Relaxed structures: BaCoOSe

In BaCoOSe, every Ba atom was replaced by Ca, Sr or Pb. Each began in the structure of BaCoOSe, and the atoms and the lattice relaxed within its symmetry.

BaCoOSe (Cmcm), spin-polarized, relaxed in PBEsol (VASP):
{"group": "Cmcm", "cell": {"a": 4.04, "b": 12.802, "c": 6.098}, "sites": [["Ba", "4c", 0, 0.3903, 0.25], ["Co", "4c", 0, 0.0871, 0.25], ["O", "4a", 0, 0, 0], ["Se", "4c", 0, 0.3123, 0.75]]}

SrCoOSe (Cmcm), held on the lattice of BaCoOSe, spin-polarized, relaxed in PBEsol (VASP):
{"group": "Cmcm", "cell": {"a": 4.04, "b": 12.802, "c": 6.098}, "sites": [["Co", "4c", 0, 0.0873, 0.25], ["O", "4a", 0, 0, 0], ["Se", "4c", 0, 0.3094, 0.75], ["Sr", "4c", 0, 0.3912, 0.25]]}
